Relaxed structures: PtAgCuAl

In PtAgCuAl at 9 GPa, every Ag atom was replaced by Co, Ru or Au. Each began in the structure of PtAgCuAl, and the atoms and the lattice relaxed at 9 GPa within its symmetry.

PtCoCuAl (Pmmm), at 9 GPa, spin-polarized, relaxed in PBEsol (VASP):
{"group": "Pmmm", "cell": {"a": 3.447, "b": 3.724, "c": 3.725}, "sites": [["Al", "1a", 0, 0, 0], ["Co", "1f", 0.5, 0.5, 0], ["Cu", "1g", 0, 0.5, 0.5], ["Pt", "1d", 0.5, 0, 0.5]]}

PtRuCuAl (Pmmm), at 9 GPa, relaxed in PBEsol (VASP):
{"group": "Pmmm", "cell": {"a": 3.08, "b": 4.05, "c": 4.073}, "sites": [["Al", "1a", 0, 0, 0], ["Cu", "1g", 0, 0.5, 0.5], ["Pt", "1d", 0.5, 0, 0.5], ["Ru", "1f", 0.5, 0.5, 0]]}

PtAuCuAl (Pmmm), at 9 GPa, relaxed in PBEsol (VASP):
{"group": "Pmmm", "cell": {"a": 3.663, "b": 3.785, "c": 3.936}, "sites": [["Al", "1a", 0, 0, 0], ["Au", "1d", 0.5, 0, 0.5], ["Cu", "1g", 0, 0.5, 0.5], ["Pt", "1f", 0.5, 0.5, 0]]}
